Relaxed structures: NbMn4In

One point defect at a time was put into NbMn4In: Nb vacancy; In-on-Nb antisite; In vacancy. The perfect cell has 24 atoms. Its lattice was held, and the atoms relaxed.

A neutral Nb vacancy in NbMn4In (F-43m), 24-atom cell, spin-polarized, relaxed in r2SCAN:
{"group": "P-43m", "cell": {"a": 7.408}, "sites": [["In", "4e", 0.2444, 0.2444, 0.7556], ["Mn", "4e", 0.3746, 0.3746, 0.3746], ["Mn", "12i", 0.1306, 0.1306, 0.3817], ["Nb", "3c", 0, 0.5, 0.5]]}

A neutral Nb vacancy in NbMn4In (F-43m), 24-atom cell, spin-polarized, relaxed in PBEsol:
{"group": "P-43m", "cell": {"a": 6.785}, "sites": [["In", "4e", 0.2339, 0.2339, 0.7661], ["Mn", "4e", 0.3777, 0.3777, 0.3777], ["Mn", "12i", 0.1291, 0.1291, 0.3805], ["Nb", "3c", 0, 0.5, 0.5]]}

A neutral In-on-Nb antisite in NbMn4In (F-43m), 24-atom cell, spin-polarized, relaxed in r2SCAN:
{"group": "P-43m", "cell": {"a": 7.408}, "sites": [["In", "1a", 0, 0, 0], ["In", "4e", 0.2554, 0.2554, 0.7446], ["Mn", "4e", 0.3744, 0.3744, 0.3744], ["Mn", "12i", 0.1297, 0.1297, 0.3796], ["Nb", "3c", 0, 0.5, 0.5]]}

A neutral In-on-Nb antisite in NbMn4In (F-43m), 24-atom cell, spin-polarized, relaxed in PBEsol:
{"group": "P-43m", "cell": {"a": 6.785}, "sites": [["In", "1a", 0, 0, 0], ["In", "4e", 0.2513, 0.2513, 0.7487], ["Mn", "4e", 0.3764, 0.3764, 0.3764], ["Mn", "12i", 0.1258, 0.1258, 0.3786], ["Nb", "3c", 0, 0.5, 0.5]]}

A neutral In vacancy in NbMn4In (F-43m), 24-atom cell, spin-polarized, relaxed in r2SCAN:
{"group": "P-43m", "cell": {"a": 7.408}, "sites": [["In", "3d", 0, 0, 0.5], ["Mn", "4e", 0.1234, 0.1234, 0.1234], ["Mn", "12i", 0.1242, 0.3781, 0.3781], ["Nb", "4e", 0.2463, 0.2463, 0.7537]]}

A neutral In vacancy in NbMn4In (F-43m), 24-atom cell, spin-polarized, relaxed in PBEsol:
{"group": "P-43m", "cell": {"a": 6.785}, "sites": [["In", "3d", 0, 0, 0.5], ["Mn", "4e", 0.1255, 0.1255, 0.1255], ["Mn", "12i", 0.1305, 0.3768, 0.3768], ["Nb", "4e", 0.2593, 0.2593, 0.7407]]}
